Relaxed structures: PdAu12Ag3

One point defect at a time was put into PdAu12Ag3: Au vacancy (site 4 of 5); Pd interstitial; H interstitial. The perfect cell has 32 atoms. Its lattice was held, and the atoms relaxed.

PdAu12Ag3 (P4/mmm), relaxed in r2SCAN:
{"group": "P4/mmm", "cell": {"a": 4.114, "c": 16.34}, "sites": [["Ag", "1b", 0, 0, 0.5], ["Ag", "2g", 0, 0, 0.2478], ["Au", "1c", 0.5, 0.5, 0], ["Au", "1d", 0.5, 0.5, 0.5], ["Au", "2h", 0.5, 0.5, 0.2483], ["Au", "4i", 0, 0.5, 0.1225], ["Au", "4i", 0, 0.5, 0.374], ["Pd", "1a", 0, 0, 0]]}

PdAu12Ag3 (P4/mmm), relaxed in PBEsol:
{"group": "P4/mmm", "cell": {"a": 4.081, "c": 16.09}, "sites": [["Ag", "1b", 0, 0, 0.5], ["Ag", "2g", 0, 0, 0.248], ["Au", "1c", 0.5, 0.5, 0], ["Au", "1d", 0.5, 0.5, 0.5], ["Au", "2h", 0.5, 0.5, 0.2485], ["Au", "4i", 0, 0.5, 0.1228], ["Au", "4i", 0, 0.5, 0.3741], ["Pd", "1a", 0, 0, 0]]}

A neutral Au vacancy (site 4 of 5) in PdAu12Ag3 (P4/mmm), 32-atom cell, relaxed in r2SCAN:
31
Lattice="-4.114 4.114 0 -4.114 -4.114 0 4.114 0 16.3402" pbc="T T T"
Pd -4.114 -0.001 0.042
Pd 0 0.001 0.042
Au -6.115 -2.057 0.074
Au -2.113 -2.057 0.074
Au -6.171 0 1.999
Au -2.057 0 1.999
Au -4.114 2.057 2
Au -2.048 -2.057 3.999
Ag -4.114 -0.058 3.977
Ag 0 0.058 3.977
Au -2.066 2.057 3.999
Au -4.114 -2.057 6.055
Au -6.171 0 6.054
Au -2.057 0 6.054
Au -4.114 2.057 6.121
Au -2.062 -2.057 8.151
Ag -4.114 -0.006 8.151
Ag 0 0.006 8.151
Au -2.052 2.057 8.151
Au 0 -2.057 10.231
Au -2.057 0 10.228
Au 2.057 0 10.228
Au 0 2.057 10.231
Au -2.054 -2.057 12.306
Ag -4.114 -0.001 12.314
Ag 0 0.001 12.314
Au -2.06 2.057 12.306
Au 0 -2.057 14.381
Au -2.057 0 14.394
Au 2.057 0 14.394
Au 0 2.057 14.363

A neutral Au vacancy (site 4 of 5) in PdAu12Ag3 (P4/mmm), 32-atom cell, relaxed in PBEsol:
31
Lattice="-4.0813 4.0813 0 -4.0813 -4.0813 0 4.0813 0 16.0901" pbc="T T T"
Pd -4.081 -0.004 0.043
Pd 0 0.004 0.043
Au -6.069 -2.041 0.071
Au -2.094 -2.041 0.071
Au -6.122 0 1.973
Au -2.041 0 1.973
Au -4.081 2.041 1.973
Au -2.036 -2.041 3.943
Ag -4.081 -0.054 3.923
Ag 0 0.054 3.923
Au -2.045 2.041 3.943
Au -4.081 -2.041 5.967
Au -6.122 0 5.968
Au -2.041 0 5.968
Au -4.081 2.041 6.014
Au -2.046 -2.041 8.026
Ag -4.081 -0.004 8.026
Ag 0 0.004 8.026
Au -2.035 2.041 8.026
Au 0 -2.041 10.072
Au -2.041 0 10.069
Au 2.041 0 10.069
Au 0 2.041 10.075
Au -2.038 -2.041 12.113
Ag -4.081 -0.002 12.123
Ag 0 0.002 12.123
Au -2.043 2.041 12.113
Au 0 2.041 14.148
Au 0 -2.041 14.157
Au -2.041 0 14.165
Au 2.041 0 14.165

A neutral Pd interstitial in PdAu12Ag3 (P4/mmm), 32-atom cell, relaxed in r2SCAN:
33
Lattice="-4.114 4.114 0 -4.114 -4.114 0 4.114 0 16.3402" pbc="T T T"
Pd -4.121 4.095 0.023
Au -4.121 1.811 1.745
Au -6.114 -0.172 1.868
Au -2.128 -0.172 1.868
Au -4.121 -2.188 1.982
Ag -0.007 -0.436 3.607
Au -1.922 -2.352 3.847
Au -2.206 1.762 3.847
Ag -4.121 -0.234 4.034
Au -4.121 -2.683 5.338
Au -6.334 -0.38 5.876
Au -1.908 -0.38 5.876
Au -4.121 1.66 6.244
Pd -4.121 -1.018 7.143
Ag -0.007 0.426 8.033
Au -1.897 -1.641 8.407
Au -2.231 2.473 8.407
Ag -4.121 0.64 8.915
Au -0.007 2.322 10.225
Au -1.93 0.328 10.42
Au 1.915 0.328 10.42
Au -0.007 -1.595 10.641
Ag -4.121 0.152 12.27
Au -2.128 -1.865 12.402
Au -2.001 2.249 12.402
Ag -0.007 0.259 12.54
Au -0.007 -2.043 14.288
Au -2.11 0.055 14.365
Au 2.095 0.055 14.365
Au -0.007 2.163 14.443
Pd -0.007 -0.103 16.2
Au -2.113 1.999 16.286
Au 2.099 1.999 16.286

A neutral Pd interstitial in PdAu12Ag3 (P4/mmm), 32-atom cell, relaxed in PBEsol:
33
Lattice="-4.0813 4.0813 0 -4.0813 -4.0813 0 4.0813 0 16.0901" pbc="T T T"
Pd -4.089 4.067 0.026
Au -4.089 1.805 1.715
Au -6.063 -0.164 1.848
Au -2.114 -0.164 1.848
Au -4.089 -2.17 1.97
Ag -0.007 -0.424 3.558
Au -1.896 -2.316 3.801
Au -2.2 1.765 3.801
Ag -4.089 -0.221 3.973
Au -4.089 -2.642 5.247
Au -6.279 -0.344 5.796
Au -1.898 -0.344 5.796
Au -4.089 1.664 6.144
Pd -4.089 -1.016 7.042
Ag -0.007 0.402 7.909
Au -1.879 -1.661 8.267
Au -2.217 2.42 8.267
Ag -4.089 0.621 8.789
Au -0.007 2.292 10.063
Au -1.909 0.307 10.248
Au 1.895 0.307 10.248
Au -0.007 -1.594 10.481
Ag -4.089 0.147 12.073
Au -2.119 -1.858 12.204
Au -1.977 2.223 12.204
Ag -0.007 0.252 12.346
Au -0.007 -2.025 14.057
Au -2.096 0.055 14.139
Au 2.082 0.055 14.139
Au -0.007 2.143 14.225
Au -1.993 -2.095 16.038
Pd -0.007 -0.102 15.951
Au -2.103 1.986 16.038

A neutral H interstitial in PdAu12Ag3 (P4/mmm), 32-atom cell, relaxed in r2SCAN:
33
Lattice="-4.114 4.114 0 -4.114 -4.114 0 4.114 0 16.3402" pbc="T T T"
H -3.801 3.805 1.522
Au -4.125 -2.018 1.963
Au -6.115 0.022 1.977
Au -2.096 0.011 1.963
Au -4.136 2.003 1.977
Au -2.069 -2.045 4.043
Ag -4.114 0.001 4.042
Ag -0.01 0.01 4.041
Au -2.058 2.058 4.035
Au -4.122 -2.05 6.089
Au -6.18 0.006 6.082
Au -2.064 0.008 6.089
Au -4.12 2.066 6.082
Au -2.066 -2.048 8.134
Ag -4.125 0.011 8.126
Ag -0.009 0.009 8.131
Au -2.067 2.067 8.135
Au -0.012 -2.048 10.177
Au -2.07 0.011 10.176
Au 2.047 0.011 10.177
Au -0.011 2.07 10.176
Au -2.07 -2.044 12.22
Ag -4.125 0.01 12.232
Ag -0.013 0.013 12.219
Au -2.069 2.068 12.22
Au -0.012 -2.042 14.259
Au -2.064 0.012 14.267
Au 2.041 0.012 14.259
Au -0.013 2.064 14.267
Pd -0.026 -4.088 16.254
Au -2.066 -2.048 16.267
Au 2.04 -2.041 16.269
Pd -0.007 0.007 16.255
